Relaxed structures: Ta2N

In Ta2N, one Ta atom in 18 was replaced by Ge or Ba. All runs used one cell of 27 atoms, in which the atoms and the lattice relaxed.

Ge substituting for Ta in Ta2N (P-31m), 1 in 18, relaxed in r2SCAN (our DFT code):
27
Lattice="-2.5919 -4.6068 4.91 5.3313 0 4.989 -2.5919 4.6068 4.91" pbc="T T T"
Ta 3.492 0 3.631
Ta -1.74 -3.071 3.683
Ta 0.942 -1.545 3.739
Ta -1.697 0 3.695
Ta 0.942 1.545 3.739
Ta -1.74 3.071 3.683
N 0.069 0 4.939
Ta -0.81 -1.52 6.152
Ta 1.842 0 6.169
Ta -0.81 1.52 6.152
N -2.557 -1.559 7.381
N 2.734 -1.517 7.433
N 2.734 1.517 7.433
N -2.557 1.559 7.381
N 0.109 -2.901 7.488
N 0.109 2.901 7.488
Ta 0.996 -1.495 8.733
Ta -1.686 0 8.678
Ta 0.996 1.495 8.733
N 0.084 0 9.959
Ge -3.415 0 10.819
Ta 1.893 -3.098 11.071
Ta -0.792 -1.558 11.139
Ta -0.792 1.558 11.139
Ta 1.893 3.098 11.071
Ta 1.856 0 11.164
N -0.031 0 14.637

Ge substituting for Ta in Ta2N (P-31m), 1 in 18, relaxed in PBEsol (our DFT code):
27
Lattice="-2.5844 -4.5821 4.8858 5.3064 0 4.9594 -2.5844 4.5821 4.8858" pbc="T T T"
Ta 3.477 0 3.623
Ta -1.734 -3.054 3.671
Ta 0.935 -1.535 3.709
Ta -1.691 0 3.674
Ta 0.935 1.535 3.709
Ta -1.734 3.054 3.671
N 5.138 0 4.806
N 0.067 0 4.908
Ta -0.81 -1.509 6.126
Ta 1.828 0 6.138
Ta -0.81 1.509 6.126
N -2.557 -1.542 7.346
N -2.557 1.542 7.346
N 0.102 -2.905 7.435
N 2.718 -1.513 7.394
N 2.718 1.513 7.394
N 0.102 2.905 7.435
Ta -1.683 0 8.627
Ta 0.985 -1.488 8.674
Ta 0.985 1.488 8.674
N 0.078 0 9.893
Ge -3.412 0 10.796
Ta 1.878 -3.077 11.022
Ta 1.878 3.077 11.022
Ta -0.792 -1.55 11.074
Ta 1.842 0 11.097
Ta -0.792 1.55 11.074

Ge substituting for Ta in Ta2N (P-31m), 1 in 18, relaxed in BEEF-vdW (VASP):
27
Lattice="-2.6098 -4.6331 4.9407 5.3619 0 5.017 -2.6098 4.6331 4.9407" pbc="T T T"
Ta -1.752 -3.089 3.71
Ta -1.706 0 3.716
Ta 3.511 0 3.66
Ta -1.752 3.089 3.71
Ta 0.946 -1.556 3.762
Ta 0.946 1.556 3.762
N 5.185 0 4.852
N 0.068 0 4.967
Ta -0.819 -1.524 6.191
Ta 1.85 0 6.205
Ta -0.819 1.524 6.191
N -2.579 -1.565 7.426
N -2.579 1.565 7.426
N 0.104 -2.924 7.528
N 2.748 -1.528 7.478
N 2.748 1.528 7.478
N 0.104 2.924 7.528
Ta -1.695 0 8.725
Ta 0.998 -1.504 8.781
Ta 0.998 1.504 8.781
N 0.079 0 10.014
Ge -3.432 0 10.904
Ta 1.899 -3.113 11.138
Ta 1.899 3.113 11.138
Ta -0.799 -1.569 11.201
Ta 1.862 0 11.225
Ta -0.799 1.569 11.201

Ge substituting for Ta in Ta2N (P-31m), 1 in 18, relaxed in HSE06 (our DFT code):
27
Lattice="-2.5865 -4.5941 4.8986 5.3209 0 4.9779 -2.5865 4.5941 4.8986" pbc="T T T"
Ta 3.492 0 3.619
Ta -1.736 -3.063 3.669
Ta 0.943 -1.539 3.73
Ta -1.698 0 3.692
Ta 0.943 1.539 3.73
Ta -1.736 3.063 3.669
N 0.071 0 4.932
Ta -0.808 -1.514 6.142
Ta -0.808 1.514 6.142
Ta 1.84 0 6.158
N -2.55 -1.554 7.365
N 2.73 -1.51 7.416
N 2.73 1.51 7.416
N -2.55 1.554 7.365
N 0.107 -2.901 7.465
N 0.107 2.901 7.465
Ta 0.993 -1.492 8.709
Ta -1.688 0 8.664
Ta 0.993 1.492 8.709
N 0.088 0 9.935
Ge -3.417 0 10.805
Ta 1.889 -3.087 11.043
Ta 1.889 3.087 11.043
Ta -0.789 -1.554 11.114
Ta 1.851 0 11.14
Ta -0.789 1.554 11.114
N -0.024 0 14.603

Ba substituting for Ta in Ta2N (P-31m), 1 in 18, relaxed in r2SCAN (our DFT code):
27
Lattice="-2.5983 -4.644 4.9599 5.4393 0 5.0895 -2.5983 4.644 4.9599" pbc="T T T"
Ta -1.784 -3.091 3.643
Ta -1.784 3.091 3.643
Ta -1.671 0 3.745
Ta 3.562 0 3.756
Ta 0.934 -1.638 3.88
Ta 0.934 1.638 3.88
N 0.108 0 5.012
Ta -0.736 -1.458 6.315
Ta 1.917 0 6.282
Ta -0.736 1.458 6.315
N -2.582 -1.581 7.414
N -2.582 1.581 7.414
N 0.174 -2.932 7.642
N 2.822 -1.512 7.564
N 2.822 1.512 7.564
N 0.174 2.932 7.642
Ta -1.582 0 8.625
Ta 1.068 -1.508 8.837
Ta 1.068 1.508 8.837
N 0.124 0 10.059
Ba -3.38 0 11.095
Ta 1.926 -3.061 11.181
Ta 1.926 3.061 11.181
Ta -0.672 -1.597 11.258
Ta 1.977 0 11.274
Ta -0.672 1.597 11.258
N 0.045 0 14.816

Ba substituting for Ta in Ta2N (P-31m), 1 in 18, relaxed in PBEsol (our DFT code):
27
Lattice="-2.5846 -4.6118 4.9381 5.4098 0 5.0668 -2.5846 4.6118 4.9381" pbc="T T T"
Ta -1.777 -3.069 3.626
Ta -1.777 3.069 3.626
Ta -1.665 0 3.724
Ta 3.537 0 3.744
Ta 0.931 -1.621 3.845
Ta 0.931 1.621 3.845
N 0.109 0 4.981
Ta -0.737 -1.456 6.281
Ta 1.899 0 6.252
Ta -0.737 1.456 6.281
N -2.566 -1.563 7.392
N -2.566 1.563 7.392
N 2.803 -1.498 7.528
N 2.803 1.498 7.528
N 0.174 -2.916 7.603
N 0.174 2.916 7.603
Ta -1.573 0 8.597
Ta 1.063 -1.494 8.797
Ta 1.063 1.494 8.797
N 0.124 0 10.019
Ba -3.352 0 11.037
Ta 1.92 -3.045 11.145
Ta 1.92 3.045 11.145
Ta -0.672 -1.589 11.212
Ta 1.963 0 11.231
Ta -0.672 1.589 11.212
N 0.048 0 14.758

Ba substituting for Ta in Ta2N (P-31m), 1 in 18, relaxed in BEEF-vdW (VASP):
27
Lattice="-2.6136 -4.6682 4.9931 5.4703 0 5.123 -2.6136 4.6682 4.9931" pbc="T T T"
Ta -1.795 -3.107 3.663
Ta -1.795 3.107 3.663
Ta -1.682 0 3.771
Ta 3.582 0 3.786
Ta 0.94 -1.649 3.908
Ta 0.94 1.649 3.908
N 0.11 0 5.044
Ta 1.925 0 6.322
Ta -0.742 -1.468 6.354
Ta -0.742 1.468 6.354
N -2.595 -1.589 7.467
N -2.595 1.589 7.467
N 2.838 -1.516 7.612
N 2.838 1.516 7.612
N 0.174 -2.949 7.692
N 0.174 2.949 7.692
Ta -1.593 0 8.689
Ta 1.074 -1.514 8.894
Ta 1.074 1.514 8.894
N 0.127 0 10.126
Ba -3.408 0 11.179
Ta 1.934 -3.076 11.253
Ta -0.675 -1.606 11.33
Ta 1.99 0 11.349
Ta -0.675 1.606 11.33
Ta 1.934 3.076 11.253
N 0.049 0 14.916

Ba substituting for Ta in Ta2N (P-31m), 1 in 18, relaxed in HSE06 (our DFT code):
27
Lattice="-2.5935 -4.6335 4.9492 5.4209 0 5.0742 -2.5935 4.6335 4.9492" pbc="T T T"
Ta -1.777 -3.082 3.641
Ta -1.777 3.082 3.641
Ta -1.67 0 3.738
Ta 3.552 0 3.746
Ta 0.931 -1.632 3.868
Ta 0.931 1.632 3.868
N 0.104 0 5.004
Ta -0.738 -1.458 6.302
Ta 1.909 0 6.27
Ta -0.738 1.458 6.302
N -2.581 -1.574 7.398
N -2.581 1.574 7.398
N 2.811 -1.513 7.543
N 2.811 1.513 7.543
N 0.17 -2.931 7.62
N 0.17 2.931 7.62
Ta -1.588 0 8.598
Ta 1.059 -1.507 8.808
Ta 1.059 1.507 8.808
N 0.117 0 10.028
Ba -3.378 0 11.076
Ta 1.916 -3.055 11.158
Ta -0.68 -1.593 11.227
Ta 1.966 0 11.242
Ta -0.68 1.593 11.227
Ta 1.916 3.055 11.158
N 0.041 0 14.786
